Relaxed structures: PbZnS2

In PbZnS2, one S atom in 16 (site 4 of 4) was replaced by P, Cl or Se. All runs used one cell of 32 atoms, in which the atoms and the lattice relaxed.

P substituting for S (site 4 of 4) in PbZnS2 (P3m1), 1 in 16, spin-polarized, relaxed in r2SCAN+D3(BJ):
{"group": "P3m1", "cell": {"a": 7.709, "c": 14.979}, "sites": [["P", "1a", 0, 0, 0.6675], ["Pb", "1a", 0, 0, 0.9378], ["Pb", "1b", "1/3", "2/3", 0.5587], ["Pb", "3d", 0.0014, 0.5007, 0.9332], ["Pb", "3d", 0.3199, 0.1599, 0.5649], ["S", "1a", 0, 0, 0.339], ["S", "1c", "2/3", "1/3", 0.1264], ["S", "1c", "2/3", "1/3", 0.8357], ["S", "3d", 0.0007, 0.5004, 0.6533], ["S", "3d", 0.1643, 0.3287, 0.835], ["S", "3d", 0.1663, 0.3326, 0.1299], ["S", "3d", 0.5013, 0.0026, 0.3354], ["Zn", "1a", 0, 0, 0.1735], ["Zn", "1b", "1/3", "2/3", 0.3618], ["Zn", "3d", 0.3345, 0.1673, 0.3783], ["Zn", "3d", 0.5006, 0.0013, 0.1699]]}

P substituting for S (site 4 of 4) in PbZnS2 (P3m1), 1 in 16, spin-polarized, relaxed in rVV10:
{"group": "P3m1", "cell": {"a": 7.844, "c": 15.115}, "sites": [["P", "1a", 0, 0, 0.6733], ["Pb", "1a", 0, 0, 0.9374], ["Pb", "1b", "1/3", "2/3", 0.5624], ["Pb", "3d", 0.0012, 0.5006, 0.9308], ["Pb", "3d", 0.3193, 0.1596, 0.5687], ["S", "1a", 0, 0, 0.339], ["S", "1c", "2/3", "1/3", 0.1233], ["S", "1c", "2/3", "1/3", 0.8324], ["S", "3d", 0.0004, 0.5002, 0.6578], ["S", "3d", 0.1636, 0.3273, 0.8322], ["S", "3d", 0.1662, 0.3323, 0.1267], ["S", "3d", 0.5012, 0.0024, 0.3352], ["Zn", "1a", 0, 0, 0.1723], ["Zn", "1b", "1/3", "2/3", 0.3634], ["Zn", "3d", 0.3347, 0.1673, 0.3795], ["Zn", "3d", 0.5006, 0.0011, 0.1679]]}

P substituting for S (site 4 of 4) in PbZnS2 (P3m1), 1 in 16, spin-polarized, relaxed in r2SCAN+rVV10:
{"group": "P3m1", "cell": {"a": 7.709, "c": 14.979}, "sites": [["P", "1a", 0, 0, 0.6681], ["Pb", "1a", 0, 0, 0.9379], ["Pb", "1b", "1/3", "2/3", 0.5588], ["Pb", "3d", 0.0013, 0.5006, 0.9332], ["Pb", "3d", 0.3198, 0.1599, 0.5652], ["S", "1a", 0, 0, 0.339], ["S", "1c", "2/3", "1/3", 0.1258], ["S", "1c", "2/3", "1/3", 0.8352], ["S", "3d", 0.0009, 0.5004, 0.6538], ["S", "3d", 0.1643, 0.3286, 0.8347], ["S", "3d", 0.1663, 0.3325, 0.1295], ["S", "3d", 0.5013, 0.0027, 0.3352], ["Zn", "1a", 0, 0, 0.1735], ["Zn", "1b", "1/3", "2/3", 0.3619], ["Zn", "3d", 0.3346, 0.1673, 0.3786], ["Zn", "3d", 0.5007, 0.0013, 0.1697]]}

Cl substituting for S (site 4 of 4) in PbZnS2 (P3m1), 1 in 16, spin-polarized, relaxed in r2SCAN+D3(BJ):
{"group": "P3m1", "cell": {"a": 7.73, "c": 15.371}, "sites": [["Cl", "1a", 0, 0, 0.6584], ["Pb", "1a", 0, 0, 0.9315], ["Pb", "1b", "1/3", "2/3", 0.5669], ["Pb", "3d", 0.3601, 0.18, 0.5589], ["Pb", "3d", 0.501, 0.002, 0.9322], ["S", "1a", 0, 0, 0.3401], ["S", "1c", "2/3", "1/3", 0.1418], ["S", "1c", "2/3", "1/3", 0.8341], ["S", "3d", 0.0003, 0.5002, 0.6579], ["S", "3d", 0.0038, 0.5019, 0.34], ["S", "3d", 0.1665, 0.333, 0.1368], ["S", "3d", 0.1677, 0.3354, 0.8365], ["Zn", "1a", 0, 0, 0.1686], ["Zn", "1b", "1/3", "2/3", 0.3772], ["Zn", "3d", 0.0021, 0.501, 0.1691], ["Zn", "3d", 0.3354, 0.1677, 0.3623]]}

Cl substituting for S (site 4 of 4) in PbZnS2 (P3m1), 1 in 16, spin-polarized, relaxed in rVV10:
{"group": "P3m1", "cell": {"a": 7.87, "c": 15.404}, "sites": [["Cl", "1a", 0, 0, 0.6641], ["Pb", "1a", 0, 0, 0.9297], ["Pb", "1b", "1/3", "2/3", 0.5713], ["Pb", "3d", 0.3557, 0.1779, 0.5644], ["Pb", "3d", 0.5007, 0.0014, 0.9309], ["S", "1a", 0, 0, 0.3399], ["S", "1c", "2/3", "1/3", 0.1346], ["S", "1c", "2/3", "1/3", 0.8317], ["S", "3d", 0.0031, 0.5015, 0.3391], ["S", "3d", 0.1665, 0.333, 0.1315], ["S", "3d", 0.1678, 0.3357, 0.8334], ["S", "3d", 0.5004, 0.0008, 0.6638], ["Zn", "1a", 0, 0, 0.1664], ["Zn", "1b", "1/3", "2/3", 0.3772], ["Zn", "3d", 0.0015, 0.5007, 0.1663], ["Zn", "3d", 0.3354, 0.1677, 0.3656]]}

Cl substituting for S (site 4 of 4) in PbZnS2 (P3m1), 1 in 16, spin-polarized, relaxed in r2SCAN+rVV10:
{"group": "P3m1", "cell": {"a": 7.729, "c": 15.351}, "sites": [["Cl", "1a", 0, 0, 0.6592], ["Pb", "1a", 0, 0, 0.9314], ["Pb", "1b", "1/3", "2/3", 0.5674], ["Pb", "3d", 0.3597, 0.1799, 0.5593], ["Pb", "3d", 0.501, 0.0021, 0.9322], ["S", "1a", 0, 0, 0.3398], ["S", "1c", "2/3", "1/3", 0.141], ["S", "1c", "2/3", "1/3", 0.8336], ["S", "3d", 0.0002, 0.5001, 0.6586], ["S", "3d", 0.0039, 0.5019, 0.3398], ["S", "3d", 0.1665, 0.333, 0.136], ["S", "3d", 0.1678, 0.3355, 0.8361], ["Zn", "1a", 0, 0, 0.1685], ["Zn", "1b", "1/3", "2/3", 0.3777], ["Zn", "3d", 0.0021, 0.5011, 0.169], ["Zn", "3d", 0.3354, 0.1677, 0.3628]]}

Se substituting for S (site 4 of 4) in PbZnS2 (P3m1), 1 in 16, relaxed in r2SCAN+D3(BJ):
{"group": "P3m1", "cell": {"a": 7.736, "c": 15.241}, "sites": [["Pb", "1a", 0, 0, 0.9331], ["Pb", "1b", "1/3", "2/3", 0.5614], ["Pb", "3d", 0.3345, 0.1672, 0.5618], ["Pb", "3d", 0.5005, 0.0009, 0.9317], ["S", "1a", 0, 0, 0.3405], ["S", "1c", "2/3", "1/3", 0.1358], ["S", "1c", "2/3", "1/3", 0.8339], ["S", "3d", 0.1664, 0.3329, 0.8349], ["S", "3d", 0.1666, 0.3331, 0.1364], ["S", "3d", 0.5001, 0.0003, 0.3395], ["S", "3d", 0.5002, 0.0003, 0.6541], ["Se", "1a", 0, 0, 0.6657], ["Zn", "1a", 0, 0, 0.1702], ["Zn", "1b", "1/3", "2/3", 0.3671], ["Zn", "3d", 0.3337, 0.1668, 0.3699], ["Zn", "3d", 0.5001, 0.0002, 0.1693]]}

Se substituting for S (site 4 of 4) in PbZnS2 (P3m1), 1 in 16, relaxed in rVV10:
{"group": "P3m1", "cell": {"a": 7.872, "c": 15.299}, "sites": [["Pb", "1a", 0, 0, 0.9329], ["Pb", "1b", "1/3", "2/3", 0.5658], ["Pb", "3d", 0.3344, 0.1672, 0.566], ["Pb", "3d", 0.5007, 0.0014, 0.9304], ["S", "1a", 0, 0, 0.3396], ["S", "1c", "2/3", "1/3", 0.1303], ["S", "1c", "2/3", "1/3", 0.8309], ["S", "3d", 0.1662, 0.3325, 0.8327], ["S", "3d", 0.1665, 0.3329, 0.1308], ["S", "3d", 0.5, 0.0001, 0.3383], ["S", "3d", 0.5002, 0.0004, 0.6597], ["Se", "1a", 0, 0, 0.672], ["Zn", "1a", 0, 0, 0.1684], ["Zn", "1b", "1/3", "2/3", 0.3697], ["Zn", "3d", 0.334, 0.167, 0.3719], ["Zn", "3d", 0.5, 0.0001, 0.167]]}

Se substituting for S (site 4 of 4) in PbZnS2 (P3m1), 1 in 16, relaxed in r2SCAN+rVV10:
{"group": "P3m1", "cell": {"a": 7.736, "c": 15.223}, "sites": [["Pb", "1a", 0, 0, 0.9332], ["Pb", "1b", "1/3", "2/3", 0.5617], ["Pb", "3d", 0.3345, 0.1673, 0.5621], ["Pb", "3d", 0.5005, 0.001, 0.9317], ["S", "1a", 0, 0, 0.3404], ["S", "1c", "2/3", "1/3", 0.135], ["S", "1c", "2/3", "1/3", 0.8334], ["S", "3d", 0.1664, 0.3328, 0.8345], ["S", "3d", 0.1665, 0.3331, 0.1356], ["S", "3d", 0.5001, 0.0002, 0.3392], ["S", "3d", 0.5001, 0.0003, 0.6548], ["Se", "1a", 0, 0, 0.6664], ["Zn", "1a", 0, 0, 0.1702], ["Zn", "1b", "1/3", "2/3", 0.3675], ["Zn", "3d", 0.3337, 0.1669, 0.3703], ["Zn", "3d", 0.5001, 0.0001, 0.1691]]}
